Crystal record: V4Se4Br3Cl (Cm)

This crystal was modelled from VTeBr (P21/m) by replacing Te by Se, then replacing 25% of the Br by Cl in an ordered pattern.

How was it computed?
The DFT code relaxed the cell in rVV10, with the DFT code's soft PAW datasets, plane waves to 420 eV, Gaussian smearing of 0.1 eV. A copy was also relaxed with the hybrid HSE06+D3(BJ).

Computing times, on virtual CPUs of a shared AMD EPYC server
Method | k-points | One run
rVV10 | 6×6×6 | 3.4 min on 2 CPUs
r2SCAN+D3(BJ) | 6×6×6 | 2.9 min on 2 CPUs
HSE06+D3(BJ) | 6×6×6 | 2.6 min on 16 CPUs
One run is the wall time to compute the 12-atom cell from scratch, at fixed geometry with those k-points, plus any analysis of its bands, orbitals and charges, which differs between methods.

The formation energy's elemental references include the Br2 molecule. HSE06+D3(BJ): In tests on layered crystals, this functional made a layer's own lattice about 1% too small, and put the layers about 3% too close. Bulk V4Se4Br3Cl was computed with parallel spins. At its relaxed geometry under rVV10, the lower of two antiparallel starts ends within 15 meV per magnetic atom, so the true order is left open. The geometry comes from the rVV10 functional, which tends to make lattice constants too large, by up to about 3%.

What does the calculation predict?
Property | rVV10 | HSE06+D3(BJ)
Band gap (eV) | 0.34 | 1.12
Formation energy (eV/atom) | −0.943 | −1.263
Spin moment per atom (μB) | 0.67 | 0.67
Volume per atom (Å³) | 23.12 | 21.30

In rVV10 the valence edge is mainly V d; the conduction edge is mainly V d. PBEsol+DMFT in the program w2dynamics has no result, as it moved more charge than its fixed density allows.

What is known of its stability?
At 0 K, rVV10 finds no imaginary vibration at the zone centre.

Where are the atoms?
The crystal is monoclinic (Cm). Its primitive cell in extended XYZ format, in Å:
12
Lattice="0.1241 3.6649 -6.097 0.1241 -3.6649 -6.097 -6.2061 3.6649 -0.1577" pbc="T T T"
V -4.78 2.749 -6.195
V -4.804 6.414 -6.189
V -1.172 -2.767 -6.122
V -1.172 0.935 -6.122
Cl -2.495 2.749 -4.909
Br -2.511 -0.916 -4.719
Br -3.452 4.592 -7.612
Br -3.452 0.906 -7.612
Se -0.388 -0.916 -7.66
Se -0.376 2.749 -7.688
Se -5.573 0.917 -4.641
Se -5.573 4.58 -4.641